Relaxed structures: YGe

Biaxial strain was applied to YGe in the (001) plane. Positive strain is tensile. The atoms and the rest of the lattice relaxed, so that the only stress is the imposed one.

YGe (Cmcm), relaxed in rSCAN (VASP):
{"group": "Cmcm", "cell": {"a": 4.276, "b": 10.729, "c": 3.956}, "sites": [["Ge", "4c", 0, 0.415, 0.25], ["Y", "4c", 0, 0.1383, 0.25]]}

YGe (Cmcm), relaxed in HSEsol (our DFT code):
{"group": "Cmcm", "cell": {"a": 4.249, "b": 10.604, "c": 3.913}, "sites": [["Ge", "4c", 0, 0.4158, 0.75], ["Y", "4c", 0, 0.1385, 0.75]]}

YGe (Cmcm), -1.6% biaxial strain in the (001) plane, relaxed in r2SCAN (our DFT code):
{"group": "Cmcm", "cell": {"a": 4.212, "b": 10.563, "c": 3.998}, "sites": [["Ge", "4c", 0, 0.415, 0.75], ["Y", "4c", 0, 0.1383, 0.75]]}

YGe (Cmcm), -1.6% biaxial strain in the (001) plane, relaxed in PBEsol (our DFT code):
{"group": "Cmcm", "cell": {"a": 4.175, "b": 10.45, "c": 3.95}, "sites": [["Ge", "4c", 0, 0.4155, 0.75], ["Y", "4c", 0, 0.1385, 0.75]]}

YGe (Cmcm), -1.6% biaxial strain in the (001) plane, relaxed in LDA (GPAW):
{"group": "Cmcm", "cell": {"a": 4.133, "b": 10.342, "c": 3.915}, "sites": [["Ge", "4c", 0, 0.4152, 0.25], ["Y", "4c", 0, 0.1384, 0.25]]}

YGe (Cmcm), -1.6% biaxial strain in the (001) plane, relaxed in rSCAN (VASP):
{"group": "Cmcm", "cell": {"a": 4.207, "b": 10.557, "c": 3.996}, "sites": [["Ge", "4c", 0, 0.4147, 0.75], ["Y", "4c", 0, 0.1382, 0.75]]}

YGe (Cmcm), -1.6% biaxial strain in the (001) plane, relaxed in HSE06 (our DFT code):
{"group": "Cmcm", "cell": {"a": 4.215, "b": 10.533, "c": 3.983}, "sites": [["Ge", "4c", 0, 0.4154, 0.75], ["Y", "4c", 0, 0.1384, 0.75]]}

YGe (Cmcm), -1.6% biaxial strain in the (001) plane, relaxed in HSEsol (our DFT code):
{"group": "Cmcm", "cell": {"a": 4.182, "b": 10.434, "c": 3.946}, "sites": [["Ge", "4c", 0, 0.4158, 0.25], ["Y", "4c", 0, 0.1385, 0.25]]}

YGe (Cmcm), -0.8% biaxial strain in the (001) plane, relaxed in r2SCAN (our DFT code):
{"group": "Cmcm", "cell": {"a": 4.246, "b": 10.649, "c": 3.978}, "sites": [["Ge", "4c", 0, 0.4152, 0.25], ["Y", "4c", 0, 0.1384, 0.25]]}

YGe (Cmcm), -0.8% biaxial strain in the (001) plane, relaxed in PBEsol (our DFT code):
{"group": "Cmcm", "cell": {"a": 4.209, "b": 10.535, "c": 3.93}, "sites": [["Ge", "4c", 0, 0.4157, 0.75], ["Y", "4c", 0, 0.1386, 0.75]]}

YGe (Cmcm), -0.8% biaxial strain in the (001) plane, relaxed in LDA (GPAW):
{"group": "Cmcm", "cell": {"a": 4.167, "b": 10.426, "c": 3.893}, "sites": [["Ge", "4c", 0, 0.4153, 0.25], ["Y", "4c", 0, 0.1385, 0.25]]}

YGe (Cmcm), -0.8% biaxial strain in the (001) plane, relaxed in rSCAN (VASP):
{"group": "Cmcm", "cell": {"a": 4.242, "b": 10.643, "c": 3.976}, "sites": [["Ge", "4c", 0, 0.4149, 0.75], ["Y", "4c", 0, 0.1383, 0.75]]}

YGe (Cmcm), -0.8% biaxial strain in the (001) plane, relaxed in HSE06 (our DFT code):
{"group": "Cmcm", "cell": {"a": 4.249, "b": 10.619, "c": 3.967}, "sites": [["Ge", "4c", 0, 0.4154, 0.25], ["Y", "4c", 0, 0.1384, 0.25]]}

YGe (Cmcm), -0.8% biaxial strain in the (001) plane, relaxed in HSEsol (our DFT code):
{"group": "Cmcm", "cell": {"a": 4.216, "b": 10.519, "c": 3.929}, "sites": [["Ge", "4c", 0, 0.4158, 0.25], ["Y", "4c", 0, 0.1385, 0.25]]}

YGe (Cmcm), +0.8% biaxial strain in the (001) plane, relaxed in r2SCAN (our DFT code):
{"group": "Cmcm", "cell": {"a": 4.314, "b": 10.82, "c": 3.939}, "sites": [["Ge", "4c", 0, 0.4156, 0.25], ["Y", "4c", 0, 0.1385, 0.25]]}

YGe (Cmcm), +0.8% biaxial strain in the (001) plane, relaxed in PBEsol (our DFT code):
{"group": "Cmcm", "cell": {"a": 4.277, "b": 10.705, "c": 3.89}, "sites": [["Ge", "4c", 0, 0.4159, 0.25], ["Y", "4c", 0, 0.1387, 0.25]]}

YGe (Cmcm), +0.8% biaxial strain in the (001) plane, relaxed in LDA (GPAW):
{"group": "Cmcm", "cell": {"a": 4.234, "b": 10.595, "c": 3.854}, "sites": [["Ge", "4c", 0, 0.4156, 0.25], ["Y", "4c", 0, 0.1386, 0.25]]}

YGe (Cmcm), +0.8% biaxial strain in the (001) plane, relaxed in rSCAN (VASP):
{"group": "Cmcm", "cell": {"a": 4.31, "b": 10.815, "c": 3.937}, "sites": [["Ge", "4c", 0, 0.4152, 0.75], ["Y", "4c", 0, 0.1384, 0.75]]}

YGe (Cmcm), +0.8% biaxial strain in the (001) plane, relaxed in HSE06 (our DFT code):
{"group": "Cmcm", "cell": {"a": 4.318, "b": 10.79, "c": 3.934}, "sites": [["Ge", "4c", 0, 0.4155, 0.25], ["Y", "4c", 0, 0.1384, 0.25]]}

YGe (Cmcm), +0.8% biaxial strain in the (001) plane, relaxed in HSEsol (our DFT code):
{"group": "Cmcm", "cell": {"a": 4.284, "b": 10.689, "c": 3.897}, "sites": [["Ge", "4c", 0, 0.4159, 0.75], ["Y", "4c", 0, 0.1385, 0.75]]}

YGe (Cmcm), +1.6% biaxial strain in the (001) plane, relaxed in r2SCAN (our DFT code):
{"group": "Cmcm", "cell": {"a": 4.349, "b": 10.906, "c": 3.921}, "sites": [["Ge", "4c", 0, 0.4157, 0.75], ["Y", "4c", 0, 0.1386, 0.75]]}

YGe (Cmcm), +1.6% biaxial strain in the (001) plane, relaxed in PBEsol (our DFT code):
{"group": "Cmcm", "cell": {"a": 4.311, "b": 10.79, "c": 3.872}, "sites": [["Ge", "4c", 0, 0.416, 0.75], ["Y", "4c", 0, 0.1387, 0.75]]}

YGe (Cmcm), +1.6% biaxial strain in the (001) plane, relaxed in LDA (GPAW):
{"group": "Cmcm", "cell": {"a": 4.267, "b": 10.679, "c": 3.836}, "sites": [["Ge", "4c", 0, 0.4156, 0.75], ["Y", "4c", 0, 0.1386, 0.75]]}

YGe (Cmcm), +1.6% biaxial strain in the (001) plane, relaxed in vdW-DF3-opt1 (Quantum ESPRESSO):
{"group": "Cmcm", "cell": {"a": 4.302, "b": 10.796, "c": 3.886}, "sites": [["Ge", "4c", 0, 0.4146, 0.75], ["Y", "4c", 0, 0.1383, 0.75]]}

YGe (Cmcm), +1.6% biaxial strain in the (001) plane, relaxed in rSCAN (VASP):
{"group": "Cmcm", "cell": {"a": 4.344, "b": 10.901, "c": 3.919}, "sites": [["Ge", "4c", 0, 0.4154, 0.25], ["Y", "4c", 0, 0.1384, 0.25]]}

YGe (Cmcm), +1.6% biaxial strain in the (001) plane, relaxed in HSE06 (our DFT code):
{"group": "Cmcm", "cell": {"a": 4.352, "b": 10.876, "c": 3.917}, "sites": [["Ge", "4c", 0, 0.4156, 0.75], ["Y", "4c", 0, 0.1384, 0.75]]}

YGe (Cmcm), +1.6% biaxial strain in the (001) plane, relaxed in HSEsol (our DFT code):
{"group": "Cmcm", "cell": {"a": 4.318, "b": 10.774, "c": 3.88}, "sites": [["Ge", "4c", 0, 0.416, 0.75], ["Y", "4c", 0, 0.1384, 0.75]]}

YGe (Cmcm), +1.6% biaxial strain in the (001) plane, other dimensions held, relaxed in r2SCAN (our DFT code):
{"group": "Cmcm", "cell": {"a": 4.349, "b": 10.906, "c": 3.958}, "sites": [["Ge", "4c", 0, 0.4154, 0.75], ["Y", "4c", 0, 0.1382, 0.75]]}

YGe (Cmcm), +1.6% biaxial strain in the (001) plane, other dimensions held, relaxed in PBEsol (our DFT code):
{"group": "Cmcm", "cell": {"a": 4.311, "b": 10.79, "c": 3.909}, "sites": [["Ge", "4c", 0, 0.4159, 0.75], ["Y", "4c", 0, 0.1385, 0.75]]}

YGe (Cmcm), +1.6% biaxial strain in the (001) plane, other dimensions held, relaxed in LDA (GPAW):
{"group": "Cmcm", "cell": {"a": 4.267, "b": 10.679, "c": 3.873}, "sites": [["Ge", "4c", 0, 0.4155, 0.75], ["Y", "4c", 0, 0.1384, 0.75]]}

YGe (Cmcm), +1.6% biaxial strain in the (001) plane, other dimensions held, relaxed in rSCAN (VASP):
{"group": "Cmcm", "cell": {"a": 4.344, "b": 10.901, "c": 3.956}, "sites": [["Ge", "4c", 0, 0.415, 0.25], ["Y", "4c", 0, 0.1381, 0.25]]}

YGe (Cmcm), +1.6% biaxial strain in the (001) plane, other dimensions held, relaxed in HSE06 (our DFT code):
{"group": "Cmcm", "cell": {"a": 4.352, "b": 10.876, "c": 3.95}, "sites": [["Ge", "4c", 0, 0.4153, 0.75], ["Y", "4c", 0, 0.1382, 0.75]]}

YGe (Cmcm), +1.6% biaxial strain in the (001) plane, other dimensions held, relaxed in HSEsol (our DFT code):
{"group": "Cmcm", "cell": {"a": 4.318, "b": 10.774, "c": 3.913}, "sites": [["Ge", "4c", 0, 0.4158, 0.75], ["Y", "4c", 0, 0.1383, 0.75]]}
